Relaxed structures: Cu15In4

The amount of Pb in Cu15In4 was varied, by putting it in place of one In atom (site 1 of 2) in cells of 38 and 19 atoms. In each cell the atoms and the lattice relaxed.

Cu15In4 (P4/mmm), relaxed in PBEsol:
{"group": "P4/mmm", "cell": {"a": 3.775, "c": 18.112}, "sites": [["Cu", "1c", 0.5, 0.5, 0], ["Cu", "2e", 0, 0.5, 0.5], ["Cu", "2h", 0.5, 0.5, 0.1828], ["Cu", "2h", 0.5, 0.5, 0.3938], ["Cu", "4i", 0, 0.5, 0.0794], ["Cu", "4i", 0, 0.5, 0.2888], ["In", "2g", 0, 0, 0.1835], ["In", "2g", 0, 0, 0.3944]]}

Cu15In4 (P4/mmm), relaxed in r2SCAN+rVV10:
{"group": "P4/mmm", "cell": {"a": 3.775, "c": 18.124}, "sites": [["Cu", "1c", 0.5, 0.5, 0], ["Cu", "2e", 0, 0.5, 0.5], ["Cu", "2h", 0.5, 0.5, 0.1826], ["Cu", "2h", 0.5, 0.5, 0.3938], ["Cu", "4i", 0, 0.5, 0.0792], ["Cu", "4i", 0, 0.5, 0.2888], ["In", "2g", 0, 0, 0.1834], ["In", "2g", 0, 0, 0.3943]]}

Cu15In4 (P4/mmm), relaxed in HSE12s:
{"group": "P4/mmm", "cell": {"a": 3.829, "c": 18.776}, "sites": [["Cu", "1c", 0.5, 0.5, 0], ["Cu", "2e", 0, 0.5, 0.5], ["Cu", "2h", 0.5, 0.5, 0.1841], ["Cu", "2h", 0.5, 0.5, 0.3956], ["Cu", "4i", 0, 0.5, 0.0821], ["Cu", "4i", 0, 0.5, 0.2906], ["In", "2g", 0, 0, 0.1861], ["In", "2g", 0, 0, 0.3952]]}

Cu15In4 (P4/mmm), relaxed in HSE06:
{"group": "P4/mmm", "cell": {"a": 3.82, "c": 18.648}, "sites": [["Cu", "1c", 0.5, 0.5, 0], ["Cu", "2e", 0, 0.5, 0.5], ["Cu", "2h", 0.5, 0.5, 0.1837], ["Cu", "2h", 0.5, 0.5, 0.3951], ["Cu", "4i", 0, 0.5, 0.0814], ["Cu", "4i", 0, 0.5, 0.2902], ["In", "2g", 0, 0, 0.1856], ["In", "2g", 0, 0, 0.395]]}

Pb substituting for In (site 1 of 2) in Cu15In4 (P4/mmm), 12.5% Pb, relaxed in r2SCAN:
{"group": "I4mm", "cell": {"a": 5.465, "c": 35.409}, "sites": [["Cu", "4b", 0, 0.5, 0.0918], ["Cu", "4b", 0, 0.5, 0.1979], ["Cu", "4b", 0, 0.5, 0.3031], ["Cu", "4b", 0, 0.5, 0.4083], ["Cu", "4b", 0, 0.5, 0.4991], ["Cu", "8c", 0.2379, 0.2379, 0.5379], ["Cu", "8c", 0.2488, 0.2488, 0.6454], ["Cu", "8c", 0.2494, 0.2494, 0.2505], ["Cu", "8c", 0.2498, 0.2498, 0.8557], ["Cu", "8c", 0.2499, 0.2499, 0.4602], ["In", "2a", 0, 0, 0.1979], ["In", "2a", 0, 0, 0.3031], ["In", "2a", 0, 0, 0.4082], ["In", "2a", 0, 0, 0.5927], ["In", "2a", 0, 0, 0.6983], ["In", "2a", 0, 0, 0.8029], ["In", "2a", 0, 0, 0.9083], ["Pb", "2a", 0, 0, 0.0892]]}

Pb substituting for In (site 1 of 2) in Cu15In4 (P4/mmm), 12.5% Pb, relaxed in PBEsol:
{"group": "I4mm", "cell": {"a": 5.423, "c": 35.42}, "sites": [["Cu", "4b", 0, 0.5, 0.0918], ["Cu", "4b", 0, 0.5, 0.1978], ["Cu", "4b", 0, 0.5, 0.3032], ["Cu", "4b", 0, 0.5, 0.4082], ["Cu", "4b", 0, 0.5, 0.4991], ["Cu", "8c", 0.2394, 0.2394, 0.5381], ["Cu", "8c", 0.2483, 0.2483, 0.6454], ["Cu", "8c", 0.2492, 0.2492, 0.2505], ["Cu", "8c", 0.2498, 0.2498, 0.8557], ["Cu", "8c", 0.2498, 0.2498, 0.4601], ["In", "2a", 0, 0, 0.1977], ["In", "2a", 0, 0, 0.3031], ["In", "2a", 0, 0, 0.4081], ["In", "2a", 0, 0, 0.5925], ["In", "2a", 0, 0, 0.6984], ["In", "2a", 0, 0, 0.8029], ["In", "2a", 0, 0, 0.9083], ["Pb", "2a", 0, 0, 0.0896]]}

Pb substituting for In (site 1 of 2) in Cu15In4 (P4/mmm), 12.5% Pb, relaxed in r2SCAN+rVV10:
{"group": "I4mm", "cell": {"a": 5.428, "c": 35.383}, "sites": [["Cu", "4b", 0, 0.5, 0.0917], ["Cu", "4b", 0, 0.5, 0.1978], ["Cu", "4b", 0, 0.5, 0.3031], ["Cu", "4b", 0, 0.5, 0.4083], ["Cu", "4b", 0, 0.5, 0.4991], ["Cu", "8c", 0.2392, 0.2392, 0.538], ["Cu", "8c", 0.2485, 0.2485, 0.6454], ["Cu", "8c", 0.2494, 0.2494, 0.2505], ["Cu", "8c", 0.2499, 0.2499, 0.8557], ["Cu", "8c", 0.25, 0.25, 0.9602], ["In", "2a", 0, 0, 0.1978], ["In", "2a", 0, 0, 0.3031], ["In", "2a", 0, 0, 0.4082], ["In", "2a", 0, 0, 0.5925], ["In", "2a", 0, 0, 0.6983], ["In", "2a", 0, 0, 0.803], ["In", "2a", 0, 0, 0.9083], ["Pb", "2a", 0, 0, 0.0896]]}

Pb substituting for In (site 1 of 2) in Cu15In4 (P4/mmm), 25% Pb, relaxed in r2SCAN:
19
Lattice="3.8445 0 0 0 3.8445 0 0 0 18.0434" pbc="T T T"
Cu 1.922 0 1.323
Cu 0 1.922 1.323
Pb 0 0 3.307
Cu 1.922 1.922 3.266
Cu 1.922 0 5.299
Cu 0 1.922 5.299
In 0 0 7.174
Cu 1.922 1.922 7.166
Cu 1.922 0 9.062
Cu 0 1.922 9.062
In 0 0 10.948
Cu 1.922 1.922 10.95
Cu 1.922 0 12.831
Cu 0 1.922 12.831
In 0 0 14.721
Cu 1.922 1.922 14.737
Cu 1.922 0 16.58
Cu 0 1.922 16.58
Cu 1.922 1.922 17.974

Pb substituting for In (site 1 of 2) in Cu15In4 (P4/mmm), 25% Pb, relaxed in PBEsol:
19
Lattice="3.8243 0 0 0 3.8243 0 0 0 17.9533" pbc="T T T"
Cu 1.912 0 1.323
Cu 0 1.912 1.323
Pb 0 0 3.292
Cu 1.912 1.912 3.258
Cu 1.912 0 5.271
Cu 0 1.912 5.271
In 0 0 7.137
Cu 1.912 1.912 7.132
Cu 1.912 0 9.015
Cu 0 1.912 9.015
In 0 0 10.891
Cu 1.912 1.912 10.895
Cu 1.912 0 12.765
Cu 0 1.912 12.765
In 0 0 14.645
Cu 1.912 1.912 14.658
Cu 1.912 0 16.496
Cu 0 1.912 16.496
Cu 1.912 1.912 17.887

Pb substituting for In (site 1 of 2) in Cu15In4 (P4/mmm), 25% Pb, relaxed in r2SCAN+rVV10:
19
Lattice="3.8266 0 0 0 3.8266 0 0 0 17.9516" pbc="T T T"
Cu 1.913 0 1.32
Cu 0 1.913 1.32
Pb 0 0 3.289
Cu 1.913 1.913 3.258
Cu 1.913 0 5.268
Cu 0 1.913 5.268
In 0 0 7.136
Cu 1.913 1.913 7.128
Cu 1.913 0 9.014
Cu 0 1.913 9.014
In 0 0 10.891
Cu 1.913 1.913 10.894
Cu 1.913 0 12.765
Cu 0 1.913 12.765
In 0 0 14.646
Cu 1.913 1.913 14.66
Cu 1.913 0 16.497
Cu 0 1.913 16.497
Cu 1.913 1.913 17.885

Pb substituting for In (site 1 of 2) in Cu15In4 (P4/mmm), 25% Pb, relaxed in HSE12s:
19
Lattice="3.9061 0 0 0 3.9061 0 0 0 18.3573" pbc="T T T"
Cu 1.953 0 1.393
Cu 0 1.953 1.393
Pb 0 0 3.398
Cu 1.953 1.953 3.361
Cu 1.953 0 5.401
Cu 0 1.953 5.401
In 0 0 7.301
Cu 1.953 1.953 7.299
Cu 1.953 0 9.217
Cu 0 1.953 9.217
In 0 0 11.129
Cu 1.953 1.953 11.116
Cu 1.953 0 13.028
Cu 0 1.953 13.028
In 0 0 14.944
Cu 1.953 1.953 14.974
Cu 1.953 0 16.839
Cu 0 1.953 16.839
Cu 1.953 1.953 18.295

Pb substituting for In (site 1 of 2) in Cu15In4 (P4/mmm), 25% Pb, relaxed in HSE06:
19
Lattice="3.8786 0 0 0 3.8786 0 0 0 18.3927" pbc="T T T"
Cu 1.939 0 1.387
Cu 0 1.939 1.387
Cu 1.939 1.939 3.349
Pb 0 0 3.397
Cu 1.939 0 5.404
Cu 0 1.939 5.404
In 0 0 7.309
Cu 1.939 1.939 7.307
Cu 1.939 0 9.234
Cu 0 1.939 9.234
Cu 1.939 1.939 11.146
In 0 0 11.155
Cu 1.939 0 13.063
Cu 0 1.939 13.063
In 0 0 14.982
Cu 1.939 1.939 15.012
Cu 1.939 0 16.881
Cu 0 1.939 16.881
Cu 1.939 1.939 18.331
